Relaxed structures: Be3ZnO4

Shear strain was applied to Be3ZnO4 between [001] and [010]. The strain is the decrease of the right angle between them, in hundredths of a radian. Indices refer to the conventional cell of the ordered crystal (Amm2). Only the atoms relaxed in the strained cells.

Be3ZnO4 (Amm2), +1.2% shear strain between [001] and [010], relaxed in PBEsol (Quantum ESPRESSO):
{"group": "Pm", "cell": {"a": 4.892, "b": 2.779, "c": 4.951, "beta": 93.91}, "sites": [["Be", "1a", 0.68, 0, 0.3184], ["Be", "1b", 0.1681, 0.5, 0.1746], ["Be", "1b", 0.8267, 0.5, 0.8303], ["O", "1a", 0.3224, 0, 0.2828], ["O", "1a", 0.7208, 0, 0.675], ["O", "1b", 0.1518, 0.5, 0.8533], ["O", "1b", 0.8076, 0.5, 0.1902], ["Zn", "1a", 0.3228, 0, 0.6753]]}

Be3ZnO4 (Amm2), +2.4% shear strain between [001] and [010], relaxed in PBEsol (Quantum ESPRESSO):
{"group": "Pm", "cell": {"a": 4.863, "b": 2.779, "c": 4.98, "beta": 93.91}, "sites": [["Be", "1a", 0.6792, 0, 0.3175], ["Be", "1b", 0.1673, 0.5, 0.1752], ["Be", "1b", 0.8273, 0.5, 0.8295], ["O", "1a", 0.321, 0, 0.2846], ["O", "1a", 0.7226, 0, 0.6738], ["O", "1b", 0.1543, 0.5, 0.8558], ["O", "1b", 0.8064, 0.5, 0.1892], ["Zn", "1a", 0.3218, 0, 0.6745]]}

Be3ZnO4 (Amm2), +3.6% shear strain between [001] and [010], relaxed in PBEsol (Quantum ESPRESSO):
{"group": "Pm", "cell": {"a": 4.833, "b": 2.779, "c": 5.01, "beta": 93.91}, "sites": [["Be", "1a", 0.6785, 0, 0.3167], ["Be", "1b", 0.1666, 0.5, 0.1757], ["Be", "1b", 0.828, 0.5, 0.8286], ["O", "1a", 0.3197, 0, 0.2863], ["O", "1a", 0.7244, 0, 0.6727], ["O", "1b", 0.1569, 0.5, 0.8582], ["O", "1b", 0.8053, 0.5, 0.1882], ["Zn", "1a", 0.3207, 0, 0.6736]]}
